Relaxed structures: ZnCd3S4

In ZnCd3S4, one S atom in 16 was replaced by Cl, Se or Br. All runs used one cell of 32 atoms, in which the atoms and the lattice relaxed.

Cl substituting for S in ZnCd3S4 (P-43m), 1 in 16, relaxed in PBE (VASP):
{"group": "R3m", "cell": {"a": 16.516, "c": 10.166}, "sites": [["Cd", "9b", 0.0904, 0.1807, 0.908], ["Cd", "9b", 0.168, 0.084, 0.5829], ["Cd", "18c", 0.0014, 0.2514, 0.2506], ["Cl", "3a", 0, 0, 0.0107], ["S", "9b", 0.0877, 0.1754, 0.6585], ["S", "9b", 0.1594, 0.0797, 0.329], ["S", "9b", 0.1668, 0.3337, 0.3474], ["S", "18c", 0.0882, 0.412, 0.6638], ["Zn", "3a", 0, 0, 0.28], ["Zn", "9b", 0.1668, 0.3337, 0.5817]]}

Se substituting for S in ZnCd3S4 (P-43m), 1 in 16, relaxed in PBE (VASP):
{"group": "R3m", "cell": {"a": 16.467, "c": 10.098}, "sites": [["Cd", "9b", 0.086, 0.1719, 0.9133], ["Cd", "9b", 0.1672, 0.0836, 0.5847], ["Cd", "18c", 0.0006, 0.2499, 0.2495], ["S", "9b", 0.0001, 0.5001, 0.0134], ["S", "9b", 0.0881, 0.1761, 0.6602], ["S", "9b", 0.1589, 0.0794, 0.3311], ["S", "18c", 0.0866, 0.411, 0.6623], ["Se", "3a", 0, 0, 0.0131], ["Zn", "3a", 0, 0, 0.26], ["Zn", "9b", 0.1669, 0.3337, 0.5825]]}

Br substituting for S in ZnCd3S4 (P-43m), 1 in 16, relaxed in PBE (VASP):
{"group": "R3m", "cell": {"a": 16.549, "c": 10.193}, "sites": [["Br", "3a", 0, 0, 0.0109], ["Cd", "9b", 0.0929, 0.1859, 0.9053], ["Cd", "9b", 0.1682, 0.0841, 0.584], ["Cd", "18c", 0.0018, 0.2511, 0.2504], ["S", "9b", 0.088, 0.176, 0.6572], ["S", "9b", 0.1599, 0.0799, 0.3308], ["S", "9b", 0.1668, 0.3337, 0.3475], ["S", "18c", 0.0872, 0.411, 0.6638], ["Zn", "3a", 0, 0, 0.2859], ["Zn", "9b", 0.167, 0.334, 0.5811]]}
